Relaxed structures: Ta2VC3

The amount of Sc in Ta2VC3 was varied, by putting it in place of one Ta atom in cells of 30 and 12 atoms. In each cell the atoms and the lattice relaxed.

Ta2VC3 (I4/mmm), relaxed in SCAN (GPAW):
{"group": "I4/mmm", "cell": {"a": 3.087, "c": 13.173}, "sites": [["C", "2b", 0, 0, 0.5], ["C", "4e", 0, 0, 0.1652], ["Ta", "4e", 0, 0, 0.3403], ["V", "2a", 0, 0, 0]]}

Sc substituting for Ta in Ta2VC3 (I4/mmm), 10% Sc, relaxed in r2SCAN (VASP):
{"group": "I4", "cell": {"a": 6.944, "c": 13.235}, "sites": [["C", "2a", 0, 0, 0.299], ["C", "2a", 0, 0, 0.6398], ["C", "2a", 0, 0, 0.964], ["C", "8c", 0.1, 0.3001, 0.1357], ["C", "8c", 0.1001, 0.3053, 0.4645], ["C", "8c", 0.1013, 0.2981, 0.7998], ["Sc", "2a", 0, 0, 0.4662], ["Ta", "2a", 0, 0, 0.1356], ["Ta", "8c", 0.1004, 0.3001, 0.6401], ["Ta", "8c", 0.105, 0.3004, 0.959], ["V", "2a", 0, 0, 0.8007], ["V", "8c", 0.0872, 0.2838, 0.2995]]}

Sc substituting for Ta in Ta2VC3 (I4/mmm), 10% Sc, relaxed in PBEsol (VASP):
{"group": "I4", "cell": {"a": 6.907, "c": 13.106}, "sites": [["C", "2a", 0, 0, 0.2993], ["C", "2a", 0, 0, 0.6395], ["C", "2a", 0, 0, 0.9636], ["C", "8c", 0.0998, 0.3043, 0.464], ["C", "8c", 0.0999, 0.3, 0.1361], ["C", "8c", 0.1006, 0.2984, 0.7998], ["Sc", "2a", 0, 0, 0.4661], ["Ta", "2a", 0, 0, 0.1352], ["Ta", "8c", 0.1002, 0.3001, 0.6384], ["Ta", "8c", 0.1046, 0.3003, 0.9608], ["V", "2a", 0, 0, 0.8008], ["V", "8c", 0.0886, 0.2859, 0.2998]]}

Sc substituting for Ta in Ta2VC3 (I4/mmm), 25% Sc, relaxed in r2SCAN (VASP):
12
Lattice="-3.1134 3.1134 0 -3.114 -3.114 0 1.557 1.557 6.5892" pbc="T T T"
C -1.557 -1.557 0.007
C -1.557 1.557 0.036
C -3.114 0 2.127
C 0 0 2.147
Ta -1.557 -1.557 2.155
Ta -1.557 1.557 2.17
C -1.557 -1.557 4.437
Sc -3.114 0 4.43
C -1.557 1.557 4.435
Ta 0 0 4.467
V -1.557 -1.557 6.56
V -1.557 1.557 6.566

Sc substituting for Ta in Ta2VC3 (I4/mmm), 25% Sc, relaxed in PBEsol (VASP):
12
Lattice="-3.0932 3.0932 0 -3.094 -3.094 0 1.547 1.547 6.5375" pbc="T T T"
C -1.547 -1.547 0.006
C -1.547 1.547 0.025
Ta -1.547 -1.547 2.149
C -3.094 0 2.113
C 0 0 2.128
Ta -1.547 1.547 2.158
C -1.547 -1.547 4.406
Sc -3.094 0 4.391
Ta 0 0 4.417
C -1.547 1.547 4.403
V -1.547 -1.547 6.512
V -1.547 1.547 6.515

Sc substituting for Ta in Ta2VC3 (I4/mmm), 25% Sc, relaxed in SCAN (GPAW):
12
Lattice="-3.1009 3.1009 0 -3.1018 -3.1018 0 1.5509 1.5509 6.5703" pbc="T T T"
C -1.551 -1.551 0.007
C -1.55 1.55 0.037
Ta -1.551 -1.551 2.148
C -3.101 0 2.124
C 0 0 2.144
Ta -1.55 1.55 2.164
C -1.551 -1.551 4.417
Sc -3.101 0 4.415
C -1.55 1.55 4.416
Ta 0 0 4.454
V -1.551 -1.551 6.545
V -1.55 1.55 6.55
